Relaxed structures: SnGeSe2

A uniaxial stress strained SnGeSe2 along [100]. Positive strain is tensile. Indices refer to the conventional cell of the ordered crystal (Pmc21). The atoms and the rest of the lattice relaxed, so that the only stress is the imposed one.

SnGeSe2 (Pmc21), relaxed in rVV10:
{"group": "Pmc2_1", "cell": {"a": 4.081, "b": 4.577, "c": 11.533}, "sites": [["Ge", "2a", 0, 0.122, 0.627], ["Se", "2a", 0, 0.2185, 0.848], ["Se", "2b", 0.5, 0.2502, 0.1402], ["Sn", "2b", 0.5, 0.3673, 0.3848]]}

SnGeSe2 (Pmc21), -1.5% uniaxial strain along [100], relaxed in rVV10:
{"group": "Pmc2_1", "cell": {"a": 4.02, "b": 4.638, "c": 11.527}, "sites": [["Ge", "2a", 0, 0.1182, 0.6261], ["Se", "2a", 0, 0.2169, 0.8474], ["Se", "2b", 0.5, 0.2513, 0.1407], ["Sn", "2b", 0.5, 0.3726, 0.3859]]}

SnGeSe2 (Pmc21), -3% uniaxial strain along [100], relaxed in rVV10:
{"group": "Pmc2_1", "cell": {"a": 3.959, "b": 4.701, "c": 11.524}, "sites": [["Ge", "2a", 0, 0.1142, 0.6253], ["Se", "2a", 0, 0.2149, 0.8469], ["Se", "2b", 0.5, 0.2526, 0.1411], ["Sn", "2b", 0.5, 0.3782, 0.3867]]}

SnGeSe2 (Pmc21), -4.5% uniaxial strain along [100], relaxed in rVV10:
{"group": "Pmc2_1", "cell": {"a": 3.898, "b": 4.766, "c": 11.526}, "sites": [["Ge", "2a", 0, 0.1101, 0.6247], ["Se", "2a", 0, 0.2127, 0.8465], ["Se", "2b", 0.5, 0.2542, 0.1414], ["Sn", "2b", 0.5, 0.3838, 0.3873]]}

SnGeSe2 (Pmc21), -4.5% uniaxial strain along [100], other dimensions held, relaxed in rVV10:
{"group": "Pmc2_1", "cell": {"a": 3.898, "b": 4.578, "c": 11.533}, "sites": [["Ge", "2a", 0, 0.1185, 0.6244], ["Se", "2a", 0, 0.2097, 0.8461], ["Se", "2b", 0.5, 0.2597, 0.1402], ["Sn", "2b", 0.5, 0.3711, 0.3893]]}
